Crystal record: AlGa3TeSeS2 (P1)

This crystal was modelled from In4TeSeS2 (Pm; itself made from InS by substitution) by replacing In by Al, then replacing 75% of the Al by Ga in an ordered pattern.

Method
Structure relaxed by PBEsol in the program VASP. Also run on that structure: the hybrid HSE06@PBE (GPAW).

Computing times, on virtual CPUs of a shared server
Method | k-points | One run
PBEsol (VASP) | 4×4×4 | not given
HSE06@PBE (GPAW) | 3×3×3 | 3.6 min on 6 CPUs
One run is the wall time to compute the 16-atom cell from scratch, at fixed geometry with those k-points, plus any analysis of its bands, orbitals and charges, which differs between methods.

The HSE06@PBE k-mesh misses a band edge, which was reached by a step of 0.20 eV along the PBEsol bands. Spin-orbit coupling is left out of the properties listed below, though the crystal holds Te. The formation energy's elemental references include the S8 molecule.

Structure
The crystal is triclinic (P1). Its primitive cell in extended XYZ format, in Å:
16
Lattice="3.8039 -5.7968 0.0053 3.8078 5.7994 -0.0067 -3.8076 -0.1523 9.2817" pbc="T T T"
S 1.907 -1.817 1.622
S 5.708 -1.788 1.652
S -0.007 -1.133 6.063
S 3.804 -1.137 6.078
Se 3.818 1.019 3.051
Se -0.01 0.988 3.06
Ga 1.916 -3.272 3.467
Ga 1.891 2.466 3.387
Ga 1.908 3.262 5.703
Ga 0.012 -0.519 1.102
Ga 3.798 0.097 8.044
Ga 0.003 -0.009 8.113
Al 1.894 -2.419 5.814
Al 3.799 -0.592 1.229
Te -1.88 1.823 7.94
Te 1.872 1.832 7.919

Properties
Property | Method and value
Band gap (eV) | PBEsol gives 1.30, HSE06@PBE gives 2.08
Formation energy (eV/atom) | PBEsol gives −0.485
Volume per atom (Å³) | PBEsol gives 25.60

In PBEsol the gap is indirect.

Stability
At 0 K, the machine-learned potential SevenNet-l3i5 finds no imaginary vibration in a supercell of 64 atoms. Its PBEsol energy of mixing from Al4TeSeS2 and Ga4TeSeS2 in the Pm structure is −12 meV/atom.